Hf3Te2Se4 (Pm)

This crystal was derived from SnS2 (R-3m) by replacing S by Se, then replacing Sn by Hf, then replacing 33.3% of the Se by Te in an ordered pattern.

r2SCAN+D3(BJ): meta-GGA DFT (VASP), gave the structure
rev-vdW-DF2: plane-wave DFT (VASP), relaxed for itself

Computing times, on virtual CPUs of a shared Intel Xeon server
Method | k-points | One run
r2SCAN+D3(BJ) (VASP) | 9×5×2 | not given
r2SCAN+D3(BJ) (GPAW) | 9×5×2 | 11 min on 8 CPUs
rev-vdW-DF2 (VASP) | 9×5×2 | not given
One run is the wall time to compute the 18-atom cell from scratch, at fixed geometry with those k-points, plus any analysis of its bands, orbitals and charges, which differs between methods.

The crystal is monoclinic (Pm). Its primitive cell in POSCAR format:
Hf3Te2Se4
1.0
-1.907 -3.303 0
-5.7165 3.3004 -0.0767
1.7149 -0.9901 -19.5572
Te Se Hf
4 8 6
Direct
0 0.8631 0.5721
0.5 0.2751 0.2453
0 0.2448 0.7587
0.5 0.8343 0.0894
0.5 0.3658 0.5883
0 0.1577 0.416
0.5 0.6517 0.4166
0 0.7818 0.2616
0.5 0.7422 0.7422
0.5 0.1209 0.9183
0 0.6277 0.9186
0 0.3344 0.0731
0 0.9823 0.9956
0.5 0.4746 0.9948
0.5 0.054 0.6652
0 0.5538 0.6653
0.5 0.9644 0.3397
0 0.4713 0.3393

Property | r2SCAN+D3(BJ) | rev-vdW-DF2
Formation energy (eV/atom) | −1.359 | −1.159
Volume per atom (Å³) | 27.39 | 26.96

It has no band gap in r2SCAN+D3(BJ).

Its r2SCAN+D3(BJ) energy of mixing from HfSe2 and HfTe2 in the R-3m structure is +10 meV/atom.